Relaxed structures: Ge5Si5C2

One point defect at a time was put into Ge5Si5C2: C vacancy (next to 1 Ge and 3 Si); Ge vacancy (site 4 of 5). The perfect cell has 24 atoms. Its lattice was held, and the atoms relaxed.

A neutral Ge vacancy (site 4 of 5) in Ge5Si5C2 (P1), 24-atom cell, relaxed in r2SCAN:
23
Lattice="0.0002 -7.2811 -0.0001 2.1717 3.6404 -6.0522 7.4326 1.8202 5.9927" pbc="T T T"
Ge 2.475 -1.917 -4.92
Ge 2.603 1.895 -4.719
Ge 2.675 -0.087 -3.347
Ge 2.952 -3.554 -3.113
Si 4.967 -0.315 -2.892
Si 5.303 -2.842 -2.702
C 1.628 -3.602 -1.566
C 1.553 -0.016 -1.644
Ge 5.148 1.783 -1.525
Ge 7.208 -2.157 -1.142
Ge 7.509 1.76 -0.785
Si 1.991 -5.456 -0.637
Si 1.98 -1.764 -0.53
C 3.815 1.822 0.051
Si 7.687 -0.311 0.254
C 3.596 -1.71 0.446
Si 7.804 3.617 0.544
Si 4.046 -3.473 1.194
Si 4.107 0.037 1.197
Si 6.406 -0.066 2.106
Si 6.323 -3.615 2.248
Ge 7.034 1.755 3.515
Ge 7.09 -1.81 3.602

A neutral Ge vacancy (site 4 of 5) in Ge5Si5C2 (P1), 24-atom cell, relaxed in PBEsol:
23
Lattice="0.0007 -7.2046 -0.0001 2.1832 3.6021 -6.059 7.418 1.8005 5.9796" pbc="T T T"
Ge 2.478 -1.903 -4.949
Ge 2.62 1.889 -4.741
Ge 2.697 -0.09 -3.337
Ge 2.957 -3.508 -3.099
Si 5.001 -0.336 -2.883
Si 5.302 -2.867 -2.728
C 1.628 -3.556 -1.557
C 1.573 -0.007 -1.64
Ge 5.143 1.808 -1.56
Ge 7.2 -2.167 -1.216
Ge 7.497 1.751 -0.762
Si 2 -5.391 -0.648
Si 1.987 -1.743 -0.552
C 3.818 1.826 0.051
Si 7.676 -0.358 0.23
C 3.602 -1.701 0.416
Si 7.788 3.615 0.574
Si 4.022 -3.469 1.165
Si 4.096 0.041 1.166
Si 6.395 -0.072 2.085
Si 6.28 -3.552 2.258
Ge 7.058 1.741 3.5
Ge 7.08 -1.774 3.64
